Relaxed structures: ScZnInO4

One point defect at a time was put into ScZnInO4: O vacancy (next to 2 In, 1 Sc and 1 Zn); Zn-on-Sc antisite; In vacancy. The perfect cell has 28 atoms. Its lattice was held, and the atoms relaxed.

ScZnInO4 (Imma), relaxed in PBE (VASP):
{"group": "Imma", "cell": {"a": 6.302, "b": 6.331, "c": 8.953}, "sites": [["In", "4a", 0, 0, 0], ["O", "8h", 0, 0.0214, 0.2474], ["O", "8i", 0.2403, 0.25, 0.0105], ["Sc", "4c", 0.25, 0.25, 0.25], ["Zn", "4e", 0, 0.25, 0.6266]]}

A neutral O vacancy (next to 2 In, 1 Sc and 1 Zn) in ScZnInO4 (Imma), 28-atom cell, relaxed in PBE (VASP):
27
Lattice="-6.3017 0 0 0 -6.331 0 0 0 8.9533" pbc="T T T"
In -6.147 -3.052 0.005
In -6.147 -0.114 0.005
O -1.662 -1.583 0.078
Zn -3.078 -4.748 1.094
Sc -1.701 -1.583 2.131
O -3.251 -3.02 2.246
O -3.251 -0.145 2.246
O -0.067 -3.016 2.27
O -0.067 -0.149 2.27
Sc -4.879 -1.583 2.45
Zn -0.015 -4.748 3.354
O -1.663 -1.583 4.368
In -3.116 -6.312 4.458
In -3.116 -3.184 4.458
O -4.663 -1.583 4.465
O -4.649 -4.748 4.556
O -1.623 -4.748 4.598
Zn -0.042 -1.583 5.619
O -3.152 -6.189 6.677
O -0.004 -6.193 6.717
Sc -4.753 -4.748 6.683
O -3.152 -3.308 6.677
O -0.004 -3.303 6.717
Sc -1.561 -4.748 6.805
Zn -2.98 -1.583 7.62
O -4.721 -4.748 8.833
O -1.368 -4.748 8.899

A neutral Zn-on-Sc antisite in ScZnInO4 (Imma), 28-atom cell, spin-polarized, relaxed in PBE (VASP):
{"group": "P2/m", "cell": {"a": 6.302, "b": 6.331, "c": 8.953, "beta": 90.0}, "sites": [["In", "4o", 0.2546, 0.2494, 0.2474], ["O", "2m", 0.0123, 0, 0.2395], ["O", "2m", 0.4931, 0, 0.2366], ["O", "2n", 0.0127, 0.5, 0.2602], ["O", "2n", 0.4931, 0.5, 0.2616], ["O", "4o", 0.2476, 0.2321, 0.0021], ["O", "4o", 0.2504, 0.2705, 0.4967], ["Sc", "1a", 0, 0, 0], ["Sc", "1f", 0, 0.5, 0.5], ["Sc", "1h", 0.5, 0.5, 0.5], ["Zn", "1d", 0.5, 0, 0], ["Zn", "2m", 0.2472, 0, 0.6254], ["Zn", "2n", 0.2507, 0.5, 0.8762]]}

A neutral In vacancy in ScZnInO4 (Imma), 28-atom cell, spin-polarized, relaxed in PBE (VASP):
{"group": "P2/m", "cell": {"a": 6.331, "b": 6.302, "c": 8.953, "beta": 90.0}, "sites": [["In", "1a", 0, 0, 0], ["In", "1f", 0, 0.5, 0.5], ["In", "1h", 0.5, 0.5, 0.5], ["O", "2m", 0.0307, 0, 0.2476], ["O", "2m", 0.484, 0, 0.2644], ["O", "2n", 0.0325, 0.5, 0.257], ["O", "2n", 0.4906, 0.5, 0.2518], ["O", "4o", 0.2252, 0.2591, 0.01], ["O", "4o", 0.2497, 0.2606, 0.4881], ["Sc", "4o", 0.2689, 0.2454, 0.2422], ["Zn", "2m", 0.2407, 0, 0.6266], ["Zn", "2n", 0.236, 0.5, 0.8666]]}
